Relaxed structures: TiO2

Films of TiO2 with (110) faces were cut to different thicknesses. Each has the bulk's composition, and bare surfaces. The in-plane lattice was held at the bulk's, and all atoms relaxed.

The (110) surface of TiO2 (P42/mnm), 16.1 Å film, relaxed in LDA (VASP):
30
Lattice="2.923 0 0 0 6.441 0 0 0 28.4039" pbc="T T F"
O 1.461 0 6.492
Ti 0 0 7.56
O 0 2.01 7.592
O 0 4.431 7.592
Ti 1.461 3.221 7.906
O 1.461 0 9.02
O 1.461 3.221 9.705
Ti 1.461 0 10.873
O 0 1.291 10.969
Ti 0 3.221 11.048
O 0 5.15 10.969
O 1.461 3.221 12.236
O 1.461 0 12.932
Ti 0 0 14.202
O 0 1.977 14.202
Ti 1.461 3.221 14.202
O 0 4.464 14.202
O 1.461 0 15.472
O 1.461 3.221 16.168
O 0 1.291 17.435
Ti 0 3.221 17.356
O 0 5.15 17.435
Ti 1.461 0 17.531
O 1.461 3.221 18.698
O 1.461 0 19.384
Ti 1.461 3.221 20.498
Ti 0 0 20.843
O 0 2.01 20.812
O 0 4.431 20.812
O 1.461 0 21.912
